Relaxed structures: ScCu2Al3

In ScCu2Al3, every Cu atom was replaced by Zn, Pd or Ag. Each began in the structure of ScCu2Al3, and the atoms and the lattice relaxed within its symmetry.

ScCu2Al3 (P6/mmm), relaxed in r2SCAN-L (VASP):
{"group": "P6/mmm", "cell": {"a": 5.184, "c": 3.997}, "sites": [["Al", "3g", 0, 0.5, 0.5], ["Cu", "2c", "1/3", "2/3", 0], ["Sc", "1a", 0, 0, 0]]}

ScCu2Al3 (P6/mmm), relaxed in HSE03 (our DFT code):
{"group": "P6/mmm", "cell": {"a": 5.231, "c": 4.011}, "sites": [["Al", "3g", 0, 0.5, 0.5], ["Cu", "2c", "1/3", "2/3", 0], ["Sc", "1a", 0, 0, 0]]}

ScZn2Al3 (P6/mmm), unstable to distortion according to a learned potential, relaxed in PBEsol (our DFT code):
{"group": "P6/mmm", "cell": {"a": 5.347, "c": 4.111}, "sites": [["Al", "3g", 0, 0.5, 0.5], ["Sc", "1a", 0, 0, 0], ["Zn", "2c", "1/3", "2/3", 0]]}

ScZn2Al3 (P6/mmm), unstable to distortion according to a learned potential, relaxed in r2SCAN-L (VASP):
{"group": "P6/mmm", "cell": {"a": 5.338, "c": 4.133}, "sites": [["Al", "3g", 0, 0.5, 0.5], ["Sc", "1a", 0, 0, 0], ["Zn", "2c", "1/3", "2/3", 0]]}

ScZn2Al3 (P6/mmm), unstable to distortion according to a learned potential, relaxed in HSE03 (our DFT code):
{"group": "P6/mmm", "cell": {"a": 5.405, "c": 4.167}, "sites": [["Al", "3g", 0, 0.5, 0.5], ["Sc", "1a", 0, 0, 0], ["Zn", "2c", "1/3", "2/3", 0]]}

ScZn2Al3 (P6/mmm), unstable to distortion according to a learned potential, relaxed in HSE06 (our DFT code):
{"group": "P6/mmm", "cell": {"a": 5.401, "c": 4.163}, "sites": [["Al", "3g", 0, 0.5, 0.5], ["Sc", "1a", 0, 0, 0], ["Zn", "2c", "1/3", "2/3", 0]]}

ScPd2Al3 (P6/mmm), unstable to distortion according to a learned potential, relaxed in r2SCAN (our DFT code):
{"group": "P6/mmm", "cell": {"a": 5.248, "c": 4.172}, "sites": [["Al", "3g", 0, 0.5, 0.5], ["Pd", "2c", "1/3", "2/3", 0], ["Sc", "1a", 0, 0, 0]]}

ScPd2Al3 (P6/mmm), unstable to distortion according to a learned potential, relaxed in HSE03 (our DFT code):
{"group": "P6/mmm", "cell": {"a": 5.268, "c": 4.157}, "sites": [["Al", "3g", 0, 0.5, 0.5], ["Pd", "2c", "1/3", "2/3", 0], ["Sc", "1a", 0, 0, 0]]}

ScAg2Al3 (P6/mmm), unstable to distortion according to a learned potential, relaxed in r2SCAN-L (VASP):
{"group": "P6/mmm", "cell": {"a": 5.332, "c": 4.351}, "sites": [["Ag", "2c", "1/3", "2/3", 0], ["Al", "3g", 0, 0.5, 0.5], ["Sc", "1a", 0, 0, 0]]}

ScAg2Al3 (P6/mmm), unstable to distortion according to a learned potential, relaxed in HSE03 (our DFT code):
{"group": "P6/mmm", "cell": {"a": 5.363, "c": 4.343}, "sites": [["Ag", "2c", "1/3", "2/3", 0], ["Al", "3g", 0, 0.5, 0.5], ["Sc", "1a", 0, 0, 0]]}

ScAg2Al3 (P6/mmm), unstable to distortion according to a learned potential, relaxed in HSE06 (our DFT code):
{"group": "P6/mmm", "cell": {"a": 5.358, "c": 4.34}, "sites": [["Ag", "2c", "1/3", "2/3", 0], ["Al", "3g", 0, 0.5, 0.5], ["Sc", "1a", 0, 0, 0]]}

ScAg2Al3 (P6/mmm), held on the lattice of ScCu2Al3, relaxed in r2SCAN (our DFT code):
{"group": "P6/mmm", "cell": {"a": 5.201, "c": 3.988}, "sites": [["Ag", "2c", "1/3", "2/3", 0], ["Al", "3g", 0, 0.5, 0.5], ["Sc", "1a", 0, 0, 0]]}

ScAg2Al3 (P6/mmm), held on the lattice of ScCu2Al3, relaxed in PBEsol (our DFT code):
{"group": "P6/mmm", "cell": {"a": 5.188, "c": 3.975}, "sites": [["Ag", "2c", "1/3", "2/3", 0], ["Al", "3g", 0, 0.5, 0.5], ["Sc", "1a", 0, 0, 0]]}

ScAg2Al3 (P6/mmm), held on the lattice of ScCu2Al3, relaxed in r2SCAN-L (VASP):
{"group": "P6/mmm", "cell": {"a": 5.184, "c": 3.997}, "sites": [["Ag", "2c", "1/3", "2/3", 0], ["Al", "3g", 0, 0.5, 0.5], ["Sc", "1a", 0, 0, 0]]}

ScAg2Al3 (P6/mmm), held on the lattice of ScCu2Al3, relaxed in HSE03 (our DFT code):
{"group": "P6/mmm", "cell": {"a": 5.231, "c": 4.011}, "sites": [["Ag", "2c", "1/3", "2/3", 0], ["Al", "3g", 0, 0.5, 0.5], ["Sc", "1a", 0, 0, 0]]}

ScAg2Al3 (P6/mmm), held on the lattice of ScCu2Al3, relaxed in HSE06 (our DFT code):
{"group": "P6/mmm", "cell": {"a": 5.227, "c": 4.008}, "sites": [["Ag", "2c", "1/3", "2/3", 0], ["Al", "3g", 0, 0.5, 0.5], ["Sc", "1a", 0, 0, 0]]}
